Relaxed structures: Zr3CuAl3Si2

Films of Zr3CuAl3Si2 with (10-10) faces were cut to different thicknesses. Each has the bulk's composition, and bare surfaces. Indices refer to the conventional cell of the ordered crystal (P-62m). The in-plane lattice was held at the bulk's, and all atoms relaxed.

Zr3CuAl3Si2 (P-62m), relaxed in PBEsol:
{"group": "P-62m", "cell": {"a": 6.715, "c": 3.757}, "sites": [["Al", "3f", 0, 0.7518, 0], ["Cu", "1b", 0, 0, 0.5], ["Si", "2c", "1/3", "2/3", 0], ["Zr", "3g", 0, 0.3945, 0.5]]}

The (10-10) surface of Zr3CuAl3Si2 (P-62m), 5.8 Å film, relaxed in r2SCAN:
9
Lattice="6.737 0 0 0 3.7933 0 0 0 17.5831" pbc="T T F"
Zr 1.958 0 6.606
Si 0.072 1.897 6.86
Al 4.178 1.897 7.311
Cu 3.398 0 8.792
Zr 6.06 0 8.792
Al 1.707 1.897 8.792
Al 4.178 1.897 10.272
Si 0.072 1.897 10.724
Zr 1.958 0 10.977

The (10-10) surface of Zr3CuAl3Si2 (P-62m), 5.8 Å film, relaxed in PBEsol:
9
Lattice="6.7145 0 0 0 3.7569 0 0 0 17.5831" pbc="T T F"
Zr 1.949 0 6.631
Si 0.066 1.878 6.866
Al 4.173 1.878 7.299
Cu 3.391 0 8.792
Zr 6.039 0 8.792
Al 1.695 1.878 8.792
Al 4.173 1.878 10.284
Si 0.066 1.878 10.717
Zr 1.949 0 10.952

The (10-10) surface of Zr3CuAl3Si2 (P-62m), 11.6 Å film, relaxed in r2SCAN:
18
Lattice="6.737 0 0 0 3.7933 0 0 0 23.3981" pbc="T T F"
Zr 2 0 6.646
Si 0.122 1.897 6.874
Al 4.196 1.897 7.281
Zr 6.067 0 8.718
Cu 3.404 0 8.84
Al 1.713 1.897 8.851
Al 4.169 1.897 10.22
Si 6.687 1.897 10.718
Zr 1.959 0 11.13
Zr 5.327 0 12.268
Si 3.319 1.897 12.68
Al 0.801 1.897 13.178
Al 5.081 1.897 14.547
Cu 0.035 0 14.558
Zr 2.699 0 14.68
Al 0.828 1.897 16.117
Si 3.49 1.897 16.524
Zr 5.368 0 16.752

The (10-10) surface of Zr3CuAl3Si2 (P-62m), 11.6 Å film, relaxed in PBEsol:
18
Lattice="6.7145 0 0 0 3.7569 0 0 0 23.3981" pbc="T T F"
Zr 1.992 0 6.665
Si 0.117 1.878 6.886
Al 4.184 1.878 7.282
Zr 6.04 0 8.727
Cu 3.383 0 8.85
Al 1.699 1.878 8.858
Al 4.165 1.878 10.231
Si 6.672 1.878 10.72
Zr 1.962 0 11.141
Zr 5.319 0 12.257
Si 3.315 1.878 12.678
Al 0.808 1.878 13.167
Cu 0.026 0 14.548
Al 5.057 1.878 14.54
Zr 2.682 0 14.671
Al 0.827 1.878 16.116
Si 3.474 1.878 16.512
Zr 5.349 0 16.733

The (10-10) surface of Zr3CuAl3Si2 (P-62m), 17.4 Å film, relaxed in r2SCAN:
27
Lattice="6.737 0 0 0 3.7933 0 0 0 29.2132" pbc="T T F"
Zr 2.008 0 6.615
Si 0.128 1.897 6.863
Al 4.207 1.897 7.249
Zr 6.077 0 8.718
Cu 3.417 0 8.804
Al 1.733 1.897 8.824
Al 4.191 1.897 10.211
Si 6.711 1.897 10.718
Zr 1.993 0 11.096
Zr 5.362 0 12.313
Si 3.334 1.897 12.666
Al 0.802 1.897 13.167
Zr 2.639 0 14.607
Cu 6.717 0 14.607
Al 5.038 1.897 14.607
Al 0.802 1.897 16.046
Si 3.334 1.897 16.547
Zr 5.362 0 16.9
Zr 1.993 0 18.118
Si 6.711 1.897 18.495
Al 4.191 1.897 19.003
Cu 3.417 0 20.409
Al 1.733 1.897 20.389
Zr 6.077 0 20.495
Al 4.207 1.897 21.964
Si 0.128 1.897 22.35
Zr 2.008 0 22.598

The (10-10) surface of Zr3CuAl3Si2 (P-62m), 17.4 Å film, relaxed in PBEsol:
27
Lattice="6.7145 0 0 0 3.7569 0 0 0 29.2132" pbc="T T F"
Zr 1.996 0 6.647
Si 0.12 1.878 6.886
Al 4.194 1.878 7.262
Zr 6.05 0 8.74
Cu 3.399 0 8.824
Al 1.717 1.878 8.843
Al 4.185 1.878 10.233
Si 6.693 1.878 10.731
Zr 1.993 0 11.112
Zr 5.35 0 12.315
Si 3.328 1.878 12.673
Al 0.806 1.878 13.168
Zr 2.632 0 14.607
Cu 6.693 0 14.607
Al 5.018 1.878 14.607
Al 0.806 1.878 16.045
Si 3.328 1.878 16.54
Zr 5.35 0 16.899
Zr 1.993 0 18.101
Si 6.693 1.878 18.482
Al 4.185 1.878 18.98
Cu 3.399 0 20.389
Al 1.717 1.878 20.37
Zr 6.05 0 20.473
Al 4.194 1.878 21.951
Si 0.12 1.878 22.327
Zr 1.996 0 22.566
